Relaxed structures: KAgCdS2

One point defect at a time was put into KAgCdS2: K vacancy; Ag-on-Cd antisite; Cd interstitial. The perfect cell has 30 atoms. Its lattice was held, and the atoms relaxed.

A neutral K vacancy in KAgCdS2 (P2/c), 30-atom cell, relaxed in r2SCAN:
29
Lattice="-1.7176 5.5195 6.7197 -7.1432 -5.5195 0.0001 5.4256 -5.5195 6.7196" pbc="T T T"
Ag -3.498 -2.71 0.035
S 1.218 -0.944 2.895
Ag -4.429 -2.755 3.382
S -2.836 -4.435 3.783
S -2.816 1.039 3.771
K -1.246 -1.651 4.857
K -1.315 -7.05 4.995
Cd -4.845 -5.465 5.03
Cd 2.212 -5.459 5.014
Cd -4.809 -0.005 5.065
K -1.287 3.836 5.295
S 0.217 -4.428 6.337
S 0.254 0.98 6.288
S -6.78 1.108 6.332
Ag -5.306 -2.854 6.702
Ag 1.81 -2.748 6.729
S -3.739 -6.593 7.121
S 3.387 -6.427 7.113
S -3.7 -1.19 7.078
K -2.119 -9.418 8.403
Cd 1.376 -5.502 8.422
K -2.186 -3.956 8.421
Cd -5.552 0.023 8.383
Cd 1.32 -0.044 8.392
S -0.599 -6.591 9.717
S -0.587 -1.15 9.721
Ag -6.184 -2.738 9.968
Ag 1.011 -2.804 10.139
S -4.64 -4.443 10.443

A neutral K vacancy in KAgCdS2 (P2/c), 30-atom cell, relaxed in PBEsol:
29
Lattice="-1.7092 5.4182 6.6802 -7.0512 -5.4182 0.0146 5.342 -5.4182 6.6656" pbc="T T T"
Ag -3.471 -2.66 0.055
S 1.19 -0.938 2.862
Ag -4.382 -2.701 3.376
S -2.792 -4.354 3.772
S -2.78 1.024 3.768
K -1.233 -1.624 4.823
K -1.304 -6.938 4.965
Cd -4.789 -5.375 5.003
Cd 2.177 -5.374 4.981
Cd -4.768 -0.014 5.042
K -1.293 3.759 5.267
S 0.232 0.962 6.236
S 0.187 -4.352 6.284
S -6.731 1.082 6.297
Ag -5.237 -2.798 6.657
Ag 1.774 -2.7 6.686
S -3.688 -6.471 7.089
S 3.336 -6.312 7.078
S -3.649 -1.151 7.052
Cd -5.503 0.033 8.341
Cd 1.3 -0.028 8.332
K -2.112 -9.238 8.362
Cd 1.337 -5.387 8.369
K -2.174 -3.874 8.364
S -0.631 -6.465 9.646
S -0.614 -1.109 9.639
Ag -6.108 -2.698 9.919
Ag 0.967 -2.749 10.063
S -4.575 -4.378 10.402

A neutral Ag-on-Cd antisite in KAgCdS2 (P2/c), 30-atom cell, spin-polarized, relaxed in r2SCAN:
30
Lattice="-1.7176 5.5195 6.7197 -7.1432 -5.5195 0.0001 5.4256 -5.5195 6.7196" pbc="T T T"
Ag -3.573 -2.61 0.169
Cd -4.013 -5.524 1.722
S 1.119 -1.093 2.972
Ag -4.418 -2.608 3.286
S -2.904 -4.355 3.775
S -2.792 0.966 3.774
K -1.31 -7.166 4.954
Cd -4.889 -5.478 5.024
K -1.288 -1.572 5.075
Cd -4.844 0.111 5.111
K -1.251 4.062 5.106
S 0.246 -4.648 6.284
S 0.255 1.098 6.321
S -6.831 1.19 6.409
Ag 1.801 -2.929 6.718
Ag -5.306 -2.738 6.746
S -3.774 -6.711 7.031
S 3.469 -6.435 7.129
S -3.718 -1.06 7.166
K -2.157 -4.019 8.302
Cd 1.421 -0.078 8.344
Ag 1.438 -5.493 8.411
K -2.142 1.534 8.442
K -2.143 -9.417 8.455
S -0.544 -1.192 9.631
S -0.585 -6.413 9.736
Ag 1.07 -2.875 9.976
Ag 0.978 2.726 10.072
S -4.567 -4.486 10.393
Cd 0.581 -0.06 11.697

A neutral Ag-on-Cd antisite in KAgCdS2 (P2/c), 30-atom cell, spin-polarized, relaxed in PBEsol:
30
Lattice="-1.7092 5.4182 6.6802 -7.0512 -5.4182 0.0146 5.342 -5.4182 6.6656" pbc="T T T"
Ag -3.541 -2.561 0.193
Cd -3.963 -5.429 1.717
S 1.078 -1.069 2.943
Ag -4.345 -2.563 3.248
S -2.752 0.944 3.749
S -2.852 -4.286 3.763
K -1.305 -7.041 4.929
Cd -4.839 -5.376 4.999
K -1.275 -1.565 5.048
Cd -4.786 0.105 5.09
K -1.253 3.968 5.066
S 0.223 -4.572 6.26
S 0.216 1.079 6.265
S -6.769 1.159 6.372
Ag 1.765 -2.877 6.703
Ag -5.258 -2.689 6.724
S -3.729 -6.577 7
S 3.414 -6.311 7.09
S -3.665 -1.045 7.132
K -2.145 -3.932 8.261
Cd 1.38 -0.063 8.286
K -2.125 -9.228 8.407
Ag 1.404 -5.391 8.357
K -2.14 1.526 8.381
S -0.574 -1.161 9.567
S -0.594 -6.294 9.665
Ag 1.037 -2.82 9.884
Ag 0.942 2.678 10.001
S -4.516 -4.402 10.345
Cd 0.549 -0.06 11.623

A neutral Cd interstitial in KAgCdS2 (P2/c), 30-atom cell, relaxed in r2SCAN:
31
Lattice="-1.7176 5.5195 6.7197 -7.1432 -5.5195 0.0001 5.4256 -5.5195 6.7196" pbc="T T T"
S -2.143 -1.403 0.338
K -0.449 1.059 1.403
Cd -3.979 -5.592 1.794
S 1.143 -1.077 3.161
Ag -4.467 -2.66 3.354
Ag 2.571 -2.868 3.644
S -2.87 -4.313 3.761
S -2.699 0.983 3.785
K -1.318 3.778 4.889
Cd -4.87 -5.31 5.11
K -1.182 -1.576 5.231
Cd -4.63 -0.003 5.19
S 0.443 -4.283 6.42
S -6.822 0.469 6.353
S 0.27 1.207 6.409
Ag 1.361 -8.377 6.549
Ag -5.248 -2.658 6.834
Ag 2.004 -2.587 6.829
Cd -0.938 -6.991 7.051
S -3.626 -6.34 7.156
S -3.523 -1.119 7.342
Cd 1.565 -5.575 8.434
K -2.175 1.704 8.388
K -2.054 -3.9 8.454
Cd 1.455 0.128 8.464
S -0.46 -1.163 9.629
S -0.552 -6.419 9.762
Ag 1.103 -2.866 10.08
S -4.6 -4.494 10.626
K -3.284 -1.557 10.67
Cd 0.475 -0.149 11.804

A neutral Cd interstitial in KAgCdS2 (P2/c), 30-atom cell, relaxed in PBEsol:
31
Lattice="-1.7092 5.4182 6.6802 -7.0512 -5.4182 0.0146 5.342 -5.4182 6.6656" pbc="T T T"
S -2.094 -1.312 0.37
K -0.439 1.129 1.461
Cd -3.943 -5.501 1.79
S 1.103 -1.067 3.122
Ag -4.397 -2.594 3.351
Ag 2.506 -2.85 3.597
S -2.828 -4.241 3.744
S -2.65 1.005 3.805
K -1.304 3.736 4.883
Cd -4.811 -5.233 5.085
K -1.193 -1.557 5.178
Cd -4.581 0.003 5.185
S 0.381 -4.217 6.35
S -6.775 0.52 6.331
S 0.236 1.171 6.345
Ag 1.938 -2.547 6.746
Ag -5.204 -2.615 6.784
Cd -0.835 -6.853 7.014
S -3.55 -6.279 7.092
S -3.493 -1.102 7.306
K -2.171 1.669 8.329
Cd 1.538 -5.391 8.399
K -2.075 -3.841 8.368
Cd 1.409 0.05 8.365
S -0.531 -1.157 9.552
S -0.559 -6.275 9.715
Ag 1.03 -2.809 10.071
S -4.573 -4.457 10.521
K -3.293 -1.564 10.668
Cd 0.424 -0.158 11.709
Ag -0.242 -2.839 13.188
